Relaxed structures: Ni2Si

In Ni2Si, every Ni atom was replaced by Ir or Pt. Each began in the structure of Ni2Si, and the atoms and the lattice relaxed within its symmetry.

Ir2Si (P63/mmc), unstable to distortion according to a learned potential, relaxed in r2SCAN (VASP):
{"group": "P6_3/mmc", "cell": {"a": 4.164, "c": 5.457}, "sites": [["Ir", "2a", 0, 0, 0], ["Ir", "2c", "1/3", "2/3", 0.25], ["Si", "2d", "1/3", "2/3", 0.75]]}

Ir2Si (P63/mmc), unstable to distortion according to a learned potential, relaxed in PBEsol (Quantum ESPRESSO):
{"group": "P6_3/mmc", "cell": {"a": 4.149, "c": 5.426}, "sites": [["Ir", "2a", 0, 0, 0], ["Ir", "2c", "1/3", "2/3", 0.25], ["Si", "2d", "1/3", "2/3", 0.75]]}

Ir2Si (P63/mmc), unstable to distortion according to a learned potential, relaxed in LDA (VASP):
{"group": "P6_3/mmc", "cell": {"a": 4.143, "c": 5.418}, "sites": [["Ir", "2a", 0, 0, 0], ["Ir", "2c", "1/3", "2/3", 0.25], ["Si", "2d", "1/3", "2/3", 0.75]]}

Pt2Si (P63/mmc), unstable to distortion according to a learned potential, relaxed in LDA (VASP):
{"group": "P6_3/mmc", "cell": {"a": 4.04, "c": 6.148}, "sites": [["Pt", "2a", 0, 0, 0], ["Pt", "2c", "1/3", "2/3", 0.25], ["Si", "2d", "1/3", "2/3", 0.75]]}

Ir2Si (P63/mmc), held on the lattice of Ni2Si, relaxed in r2SCAN (VASP):
{"group": "P6_3/mmc", "cell": {"a": 3.872, "c": 4.923}, "sites": [["Ir", "2a", 0, 0, 0], ["Ir", "2c", "1/3", "2/3", 0.25], ["Si", "2d", "1/3", "2/3", 0.75]]}

Ir2Si (P63/mmc), held on the lattice of Ni2Si, relaxed in PBEsol (Quantum ESPRESSO):
{"group": "P6_3/mmc", "cell": {"a": 3.87, "c": 4.913}, "sites": [["Ir", "2a", 0, 0, 0], ["Ir", "2c", "1/3", "2/3", 0.25], ["Si", "2d", "1/3", "2/3", 0.75]]}

Ir2Si (P63/mmc), held on the lattice of Ni2Si, relaxed in LDA (VASP):
{"group": "P6_3/mmc", "cell": {"a": 3.842, "c": 4.873}, "sites": [["Ir", "2a", 0, 0, 0], ["Ir", "2c", "1/3", "2/3", 0.25], ["Si", "2d", "1/3", "2/3", 0.75]]}
